Computed properties of Zn5In3 (P3m1)

This crystal was built from Cd5In3 (P3m1; itself made from Cd by substitution) by replacing Cd by Zn.

PBEsol: plane-wave DFT (GPAW), gave the structure
PET-OMat-S: machine-learned potential, relaxed for itself

Computing times, on virtual CPUs of a shared server
Method | k-points | One run
PBEsol (GPAW) | 15×15×2 | 4.1 min on 8 CPUs
rSCAN (VASP) | 15×15×2 | not given
PET-OMat-S | n/a | under 1 s on 1 CPU
One run is the wall time to compute the 8-atom cell from scratch, at fixed geometry with those k-points, plus any analysis of its bands, orbitals and charges, which differs between methods.

A machine-learned potential finds that this structure, once disturbed, distorts and gains at least 69 meV per atom. The density of states is a broadened average over interpolated bands, and can be 20% or more from the value at the Fermi level itself.

The crystal is trigonal, P3m1 (No. 156), with a = 3.106 Å, c = 18.071 Å. Its sites are Zn 1c (2/3, 1/3, 0.2034), 1c (2/3, 1/3, 0.4633), 1b (1/3, 2/3, 0.5678), 1c (2/3, 1/3, 0.6733), 1b (1/3, 2/3, 0.7780); In 1b (1/3, 2/3, 0.0711), 1b (1/3, 2/3, 0.3336), 1c (2/3, 1/3, 0.9096).

Formation energy (eV/atom): PBEsol gives 0.148, PET-OMat-S gives 0.101
Volume per atom (Å³): PBEsol gives 18.88, PET-OMat-S gives 20.31
Density of states at E_F (states/eV per atom): PBEsol gives 0.38

It has no band gap in PBEsol.

At 0 K, PET-OMat-S finds a vibration that is very soft or unstable. In PBEsol it is unstable against its elements.